Relaxed structures: V6SiAs

In V6SiAs, every V atom was replaced by Cr, Nb or Mo. Each began in the structure of V6SiAs, and the atoms and the lattice relaxed within its symmetry.

V6SiAs (Pm-3), relaxed in PBE (Quantum ESPRESSO):
{"group": "Pm-3", "cell": {"a": 4.718}, "sites": [["As", "1b", 0.5, 0.5, 0.5], ["Si", "1a", 0, 0, 0], ["V", "6g", 0, 0.2443, 0.5]]}

Nb6SiAs (Pm-3), held on the lattice of V6SiAs, relaxed in PBE (Quantum ESPRESSO):
{"group": "Pm-3", "cell": {"a": 4.718}, "sites": [["As", "1b", 0.5, 0.5, 0.5], ["Nb", "6g", 0, 0.248, 0.5], ["Si", "1a", 0, 0, 0]]}
